Relaxed structures: CuTiGe

The amount of As in CuTiGe was varied, by putting it in place of one Ge atom in cells of 24 and 12 atoms. In each cell the atoms and the lattice relaxed.

CuTiGe (Pnma), relaxed in HISS:
{"group": "Pnma", "cell": {"a": 6.26, "b": 3.759, "c": 7.254}, "sites": [["Cu", "4c", 0.1493, 0.25, 0.4351], ["Ge", "4c", 0.2385, 0.75, 0.6211], ["Ti", "4c", 0.0242, 0.25, 0.8178]]}

CuTiGe (Pnma), relaxed in HSE06:
{"group": "Pnma", "cell": {"a": 6.282, "b": 3.782, "c": 7.283}, "sites": [["Cu", "4c", 0.15, 0.25, 0.4343], ["Ge", "4c", 0.2387, 0.75, 0.62], ["Ti", "4c", 0.0237, 0.25, 0.8173]]}

As substituting for Ge in CuTiGe (Pnma), 12.5% As, relaxed in r2SCAN:
24
Lattice="-6.2899 3.7605 -0.0095 6.2899 3.7605 0.0095 -0.0112 -3.7605 -7.2923" pbc="T T T"
Cu -2.236 0.94 -6.835
Cu 4.091 0.94 -6.799
Ge -4.653 0.94 -6.412
Ge 1.669 0.94 -6.413
Ti -0.16 -0.923 -5.987
Ti -0.16 2.803 -5.987
Ti -3.297 2.817 -4.963
Ti 2.993 2.824 -4.953
As -1.489 0.94 -4.547
Ge 4.8 0.94 -4.521
Cu 0.961 0.94 -4.124
Cu 0.934 4.701 -4.123
Cu -0.943 -0.944 -3.158
Cu -0.943 2.825 -3.158
Ge -4.808 2.817 -2.767
Ge 1.482 2.823 -2.758
Ti -3.002 0.94 -2.354
Ti 3.286 0.94 -2.332
Ti 0.148 0.94 -1.296
Ti 0.143 4.701 -1.298
Ge -1.668 2.816 -0.884
Ge 4.622 2.825 -0.874
Cu -4.097 2.824 -0.488
Cu 2.193 2.817 -0.479

As substituting for Ge in CuTiGe (Pnma), 12.5% As, relaxed in PBEsol:
24
Lattice="-6.2385 3.737 -0.0095 6.2385 3.737 0.0095 -0.0112 -3.737 -7.2621" pbc="T T T"
Cu -2.219 0.934 -6.812
Cu 4.062 0.934 -6.777
Ge -4.622 0.934 -6.378
Ge 1.656 0.934 -6.376
Ti -0.162 -0.911 -5.966
Ti -0.162 2.78 -5.966
Ti -3.269 2.798 -4.936
Ti 2.969 2.807 -4.926
As -1.479 0.934 -4.538
Ge 4.76 0.934 -4.509
Cu 0.949 0.934 -4.099
Cu 0.929 4.671 -4.099
Cu -0.938 -0.936 -3.152
Cu -0.938 2.804 -3.152
Ge -4.766 2.799 -2.748
Ge 1.473 2.806 -2.738
Ti -2.973 0.934 -2.352
Ti 3.261 0.934 -2.329
Ti 0.147 0.934 -1.29
Ti 0.144 4.671 -1.285
Ge -1.652 2.799 -0.888
Ge 4.587 2.806 -0.879
Cu -4.065 2.807 -0.48
Cu 2.173 2.798 -0.47

As substituting for Ge in CuTiGe (Pnma), 12.5% As, relaxed in HISS:
24
Lattice="-6.2841 3.7303 -0.0094 6.2841 3.7303 0.0094 -0.011 -3.7303 -7.2783" pbc="T T T"
Cu -2.242 0.933 -6.826
Cu 4.068 0.933 -6.8
Ge -4.659 0.933 -6.382
Ge 1.653 0.933 -6.381
Ti -0.175 -0.919 -5.98
Ti -0.175 2.785 -5.98
Ti -3.308 2.788 -4.947
Ti 2.976 2.808 -4.937
As -1.495 0.933 -4.556
Ge 4.781 0.933 -4.533
Cu 0.945 0.933 -4.105
Cu 0.916 4.663 -4.102
Cu -0.927 -0.933 -3.168
Cu -0.927 2.798 -3.168
Ge -4.792 2.796 -2.74
Ge 1.492 2.8 -2.731
Ti -2.987 0.933 -2.363
Ti 3.299 0.933 -2.328
Ti 0.162 0.933 -1.289
Ti 0.156 4.663 -1.291
Ge -1.654 2.794 -0.903
Ge 4.63 2.802 -0.894
Cu -4.075 2.799 -0.473
Cu 2.209 2.797 -0.464

As substituting for Ge in CuTiGe (Pnma), 12.5% As, relaxed in HSE06:
24
Lattice="-6.3036 3.7504 -0.0102 6.3036 3.7504 0.0102 -0.012 -3.7504 -7.3137" pbc="T T T"
Cu -2.25 0.938 -6.859
Cu 4.085 0.938 -6.828
Ge -4.678 0.938 -6.417
Ge 1.658 0.938 -6.414
Ti -0.175 -0.92 -6.008
Ti -0.175 2.795 -6.008
Ti -3.316 2.804 -4.972
Ti 2.988 2.821 -4.962
As -1.505 0.938 -4.577
Ge 4.795 0.938 -4.549
Cu 0.948 0.938 -4.126
Cu 0.922 4.688 -4.126
Cu -0.933 -0.938 -3.179
Cu -0.933 2.813 -3.179
Ge -4.805 2.81 -2.759
Ge 1.498 2.816 -2.749
Ti -2.997 0.938 -2.371
Ti 3.306 0.938 -2.34
Ti 0.16 0.938 -1.296
Ti 0.155 4.688 -1.297
Ge -1.658 2.809 -0.903
Ge 4.646 2.817 -0.893
Cu -4.092 2.815 -0.481
Cu 2.211 2.811 -0.47

As substituting for Ge in CuTiGe (Pnma), 25% As, relaxed in r2SCAN:
12
Lattice="0 -3.7075 0 -6.3166 0 -0.0147 -0.0173 0 -7.3723" pbc="T T T"
Cu -2.264 -2.781 -6.922
Ge -4.656 -2.781 -6.449
Ti -0.19 -0.927 -6.111
Ti -3.333 -0.927 -4.964
As -1.492 -2.781 -4.64
Cu -5.381 -2.781 -4.167
Cu -0.922 -0.927 -3.194
Ge -4.833 -0.927 -2.754
Ti -2.998 -2.781 -2.441
Ti -6.152 -2.781 -1.263
Ge -1.686 -0.927 -0.936
Cu -4.097 -0.927 -0.482

As substituting for Ge in CuTiGe (Pnma), 25% As, relaxed in PBEsol:
12
Lattice="0 -3.6989 0 -6.2554 0 -0.016 -0.0188 0 -7.3188" pbc="T T T"
Cu -2.234 -2.774 -6.869
Ge -4.617 -2.774 -6.408
Ti -0.186 -0.925 -6.049
Ti -3.291 -0.925 -4.941
As -1.482 -2.774 -4.599
Cu -5.327 -2.774 -4.137
Cu -0.923 -0.925 -3.176
Ge -4.782 -0.925 -2.743
Ti -2.972 -2.774 -2.412
Ti -6.098 -2.774 -1.27
Ge -1.666 -0.925 -0.923
Cu -4.067 -0.925 -0.48

As substituting for Ge in CuTiGe (Pnma), 25% As, relaxed in HISS:
12
Lattice="0 -3.6573 0 -6.3319 0 -0.013 -0.0153 0 -7.3817" pbc="T T T"
Cu -2.29 -2.743 -6.949
Ge -4.679 -2.743 -6.416
Ti -0.215 -0.914 -6.146
Ti -3.365 -0.914 -4.935
As -1.506 -2.743 -4.685
Cu -5.422 -2.743 -4.148
Cu -0.899 -0.914 -3.228
Ge -4.832 -0.914 -2.713
Ti -2.982 -2.743 -2.482
Ti -6.142 -2.743 -1.235
Ge -1.675 -0.914 -0.98
Cu -4.077 -0.914 -0.454

As substituting for Ge in CuTiGe (Pnma), 25% As, relaxed in HSE06:
12
Lattice="0 -3.6754 0 -6.3461 0 -0.014 -0.0164 0 -7.4215" pbc="T T T"
Cu -2.295 -2.757 -6.984
Ge -4.691 -2.757 -6.453
Ti -0.215 -0.919 -6.179
Ti -3.366 -0.919 -4.962
As -1.51 -2.757 -4.709
Cu -5.431 -2.757 -4.174
Cu -0.904 -0.919 -3.24
Ge -4.842 -0.919 -2.732
Ti -2.99 -2.757 -2.494
Ti -6.159 -2.757 -1.242
Ge -1.679 -0.919 -0.982
Cu -4.092 -0.919 -0.462
